Computed properties of Nb6MoCo5 (Immm)

This crystal was modelled from Ti6MoCo5 (Immm) by replacing Ti by Nb.

Method
Structure relaxed by r2SCAN in the program VASP. Relaxed separately: PBEsol (VASP) and the machine-learned potential SevenNet-0.

Computing times, on virtual CPUs of a shared Intel Xeon server
Method | k-points | One run
r2SCAN (VASP) | 7×7×7 | 15 min on 16 CPUs
PBEsol (VASP) | 7×7×7 | 4.1 min on 16 CPUs
SevenNet-0 | n/a | under 1 s on 1 CPU
One run is the wall time to compute the 12-atom cell from scratch, at fixed geometry with those k-points, plus any analysis of its bands, orbitals and charges, which differs between methods.

r2SCAN tends to overstate a metal's moments. The density of states is a broadened average over interpolated bands, and can be 20% or more from the value at the Fermi level itself. The spins were started parallel, and another order may lie lower.

Properties
Property | r2SCAN | PBEsol | SevenNet-0
Formation energy (eV/atom) | −0.126 | −0.040 | −0.049
Spin moment per atom (μB) | 0.74 | 0.64 | n/a
Volume per atom (Å³) | 14.99 | 14.42 | 15.05
Density of states within 0.4 eV of E_F (states/eV per atom) | 0.55 | 1.01 | n/a

It has no band gap in r2SCAN, and the states at the Fermi level are mainly Nb d and Co d.

Stability
At 0 K, SevenNet-0 finds it unstable, with imaginary vibration at the zone centre (down to 133i cm⁻¹).

Structure
The crystal is orthorhombic (Immm). Its primitive cell in extended XYZ format, in Å:
12
Lattice="-4.4001 0 0 0 6.2017 0 2.2001 -3.1008 -6.5905" pbc="T T T"
Nb 0 1.574 0
Nb 0 4.628 0
Nb -2.2 4.643 -2.213
Nb 0 -1.542 -4.377
Nb -2.2 1.559 -2.213
Nb 0 1.542 -4.377
Co -2.2 3.101 0
Co -2.2 3.101 -4.385
Co 0 0 -2.205
Co 0 3.101 -2.196
Co -2.2 0 -4.395
Mo -2.2 0 0